Relaxed structures: Cu2Al3

In Cu2Al3, one Al atom in 18 (6-fold site) was replaced by Si, Zn or Ge. All runs used one cell of 30 atoms, in which the atoms and the lattice relaxed.

Cu2Al3 (P-3m1), relaxed in r2SCAN+SOC:
{"group": "P-3m1", "cell": {"a": 4.1, "c": 4.993}, "sites": [["Al", "1a", 0, 0, 0], ["Al", "2d", "1/3", "2/3", 0.6499], ["Cu", "2d", "1/3", "2/3", 0.1599]]}

Cu2Al3 (P-3m1), relaxed in HSE12s:
{"group": "P-3m1", "cell": {"a": 4.137, "c": 5.011}, "sites": [["Al", "1a", 0, 0, 0], ["Al", "2d", "1/3", "2/3", 0.3526], ["Cu", "2d", "1/3", "2/3", 0.8432]]}

Si substituting for Al (6-fold site) in Cu2Al3 (P-3m1), 1 in 18, relaxed in r2SCAN:
{"group": "P-31m", "cell": {"a": 7.086, "c": 10.003}, "sites": [["Al", "1b", 0, 0, 0.5], ["Al", "2c", "1/3", "2/3", 0], ["Al", "2d", "1/3", "2/3", 0.5], ["Al", "6k", 0, 0.3329, 0.3257], ["Al", "6k", 0, 0.3358, 0.8239], ["Cu", "6k", 0, 0.3277, 0.0803], ["Cu", "6k", 0, 0.3331, 0.5801], ["Si", "1a", 0, 0, 0]]}

Si substituting for Al (6-fold site) in Cu2Al3 (P-3m1), 1 in 18, relaxed in PBEsol:
{"group": "P-31m", "cell": {"a": 7.081, "c": 9.998}, "sites": [["Al", "1b", 0, 0, 0.5], ["Al", "2c", "1/3", "2/3", 0], ["Al", "2d", "1/3", "2/3", 0.5], ["Al", "6k", 0, 0.3329, 0.3249], ["Al", "6k", 0, 0.3356, 0.8235], ["Cu", "6k", 0, 0.3282, 0.0792], ["Cu", "6k", 0, 0.3332, 0.579], ["Si", "1a", 0, 0, 0]]}

Si substituting for Al (6-fold site) in Cu2Al3 (P-3m1), 1 in 18, relaxed in r2SCAN+SOC:
{"group": "P-31m", "cell": {"a": 7.085, "c": 10.003}, "sites": [["Al", "1b", 0, 0, 0.5], ["Al", "2c", "1/3", "2/3", 0], ["Al", "2d", "1/3", "2/3", 0.5], ["Al", "6k", 0, 0.3328, 0.3257], ["Al", "6k", 0, 0.3359, 0.8239], ["Cu", "6k", 0, 0.3276, 0.0803], ["Cu", "6k", 0, 0.3332, 0.5801], ["Si", "1a", 0, 0, 0]]}

Si substituting for Al (6-fold site) in Cu2Al3 (P-3m1), 1 in 18, relaxed in HSE06:
{"group": "P-31m", "cell": {"a": 7.135, "c": 10.061}, "sites": [["Al", "1b", 0, 0, 0.5], ["Al", "2c", "1/3", "2/3", 0], ["Al", "2d", "1/3", "2/3", 0.5], ["Al", "6k", 0, 0.3334, 0.3246], ["Al", "6k", 0, 0.3348, 0.823], ["Cu", "6k", 0, 0.3293, 0.0791], ["Cu", "6k", 0, 0.3328, 0.5787], ["Si", "1a", 0, 0, 0]]}

Si substituting for Al (6-fold site) in Cu2Al3 (P-3m1), 1 in 18, relaxed in HSE12s:
{"group": "P-31m", "cell": {"a": 7.152, "c": 10.078}, "sites": [["Al", "1b", 0, 0, 0.5], ["Al", "2c", "1/3", "2/3", 0], ["Al", "2d", "1/3", "2/3", 0.5], ["Al", "6k", 0, 0.3337, 0.3244], ["Al", "6k", 0, 0.3343, 0.823], ["Cu", "6k", 0, 0.33, 0.0787], ["Cu", "6k", 0, 0.3328, 0.5783], ["Si", "1a", 0, 0, 0]]}

Zn substituting for Al (6-fold site) in Cu2Al3 (P-3m1), 1 in 18, relaxed in r2SCAN:
{"group": "P-31m", "cell": {"a": 7.105, "c": 9.96}, "sites": [["Al", "1b", 0, 0, 0.5], ["Al", "2c", "1/3", "2/3", 0], ["Al", "2d", "1/3", "2/3", 0.5], ["Al", "6k", 0, 0.3323, 0.8261], ["Al", "6k", 0, 0.334, 0.3242], ["Cu", "6k", 0, 0.3333, 0.5798], ["Cu", "6k", 0, 0.3344, 0.0791], ["Zn", "1a", 0, 0, 0]]}

Zn substituting for Al (6-fold site) in Cu2Al3 (P-3m1), 1 in 18, relaxed in PBEsol:
{"group": "P-31m", "cell": {"a": 7.095, "c": 9.946}, "sites": [["Al", "1b", 0, 0, 0.5], ["Al", "2c", "1/3", "2/3", 0], ["Al", "2d", "1/3", "2/3", 0.5], ["Al", "6k", 0, 0.3314, 0.8256], ["Al", "6k", 0, 0.3345, 0.3236], ["Cu", "6k", 0, 0.3331, 0.5789], ["Cu", "6k", 0, 0.3344, 0.0783], ["Zn", "1a", 0, 0, 0]]}

Zn substituting for Al (6-fold site) in Cu2Al3 (P-3m1), 1 in 18, relaxed in r2SCAN+SOC:
{"group": "P-31m", "cell": {"a": 7.104, "c": 9.962}, "sites": [["Al", "1b", 0, 0, 0.5], ["Al", "2c", "1/3", "2/3", 0], ["Al", "2d", "1/3", "2/3", 0.5], ["Al", "6k", 0, 0.3323, 0.8262], ["Al", "6k", 0, 0.3341, 0.3242], ["Cu", "6k", 0, 0.3333, 0.5798], ["Cu", "6k", 0, 0.3344, 0.0792], ["Zn", "1a", 0, 0, 0]]}

Zn substituting for Al (6-fold site) in Cu2Al3 (P-3m1), 1 in 18, relaxed in HSE06:
{"group": "P-31m", "cell": {"a": 7.155, "c": 10.002}, "sites": [["Al", "1b", 0, 0, 0.5], ["Al", "2c", "1/3", "2/3", 0], ["Al", "2d", "1/3", "2/3", 0.5], ["Al", "6k", 0, 0.3323, 0.8251], ["Al", "6k", 0, 0.3343, 0.3232], ["Cu", "6k", 0, 0.3332, 0.5785], ["Cu", "6k", 0, 0.3352, 0.078], ["Zn", "1a", 0, 0, 0]]}

Zn substituting for Al (6-fold site) in Cu2Al3 (P-3m1), 1 in 18, relaxed in HSE12s:
{"group": "P-31m", "cell": {"a": 7.166, "c": 10.018}, "sites": [["Al", "1b", 0, 0, 0.5], ["Al", "2c", "1/3", "2/3", 0], ["Al", "2d", "1/3", "2/3", 0.5], ["Al", "6k", 0, 0.3327, 0.8248], ["Al", "6k", 0, 0.3341, 0.323], ["Cu", "6k", 0, 0.3332, 0.5783], ["Cu", "6k", 0, 0.3351, 0.0778], ["Zn", "1a", 0, 0, 0]]}

Ge substituting for Al (6-fold site) in Cu2Al3 (P-3m1), 1 in 18, relaxed in r2SCAN:
{"group": "P-31m", "cell": {"a": 7.121, "c": 10.013}, "sites": [["Al", "1b", 0, 0, 0.5], ["Al", "2c", "1/3", "2/3", 0], ["Al", "2d", "1/3", "2/3", 0.5], ["Al", "6k", 0, 0.3336, 0.3258], ["Al", "6k", 0, 0.3346, 0.824], ["Cu", "6k", 0, 0.3325, 0.5796], ["Cu", "6k", 0, 0.3361, 0.0816], ["Ge", "1a", 0, 0, 0]]}

Ge substituting for Al (6-fold site) in Cu2Al3 (P-3m1), 1 in 18, relaxed in PBEsol:
{"group": "P-31m", "cell": {"a": 7.116, "c": 9.997}, "sites": [["Al", "1b", 0, 0, 0.5], ["Al", "2c", "1/3", "2/3", 0], ["Al", "2d", "1/3", "2/3", 0.5], ["Al", "6k", 0, 0.3339, 0.325], ["Al", "6k", 0, 0.3339, 0.8235], ["Cu", "6k", 0, 0.3325, 0.5785], ["Cu", "6k", 0, 0.3365, 0.0805], ["Ge", "1a", 0, 0, 0]]}

Ge substituting for Al (6-fold site) in Cu2Al3 (P-3m1), 1 in 18, relaxed in r2SCAN+SOC:
{"group": "P-31m", "cell": {"a": 7.121, "c": 10.012}, "sites": [["Al", "1b", 0, 0, 0.5], ["Al", "2c", "1/3", "2/3", 0], ["Al", "2d", "1/3", "2/3", 0.5], ["Al", "6k", 0, 0.3336, 0.3258], ["Al", "6k", 0, 0.3346, 0.824], ["Cu", "6k", 0, 0.3325, 0.5796], ["Cu", "6k", 0, 0.3361, 0.0816], ["Ge", "1a", 0, 0, 0]]}

Ge substituting for Al (6-fold site) in Cu2Al3 (P-3m1), 1 in 18, relaxed in HSE06:
{"group": "P-31m", "cell": {"a": 7.172, "c": 10.059}, "sites": [["Al", "1b", 0, 0, 0.5], ["Al", "2c", "1/3", "2/3", 0], ["Al", "2d", "1/3", "2/3", 0.5], ["Al", "6k", 0, 0.3335, 0.8231], ["Al", "6k", 0, 0.3343, 0.3247], ["Cu", "6k", 0, 0.3322, 0.5782], ["Cu", "6k", 0, 0.3372, 0.0803], ["Ge", "1a", 0, 0, 0]]}

Ge substituting for Al (6-fold site) in Cu2Al3 (P-3m1), 1 in 18, relaxed in HSE12s:
{"group": "P-31m", "cell": {"a": 7.186, "c": 10.072}, "sites": [["Al", "1b", 0, 0, 0.5], ["Al", "2c", "1/3", "2/3", 0], ["Al", "2d", "1/3", "2/3", 0.5], ["Al", "6k", 0, 0.3335, 0.8229], ["Al", "6k", 0, 0.3343, 0.3245], ["Cu", "6k", 0, 0.3323, 0.5779], ["Cu", "6k", 0, 0.3371, 0.0799], ["Ge", "1a", 0, 0, 0]]}
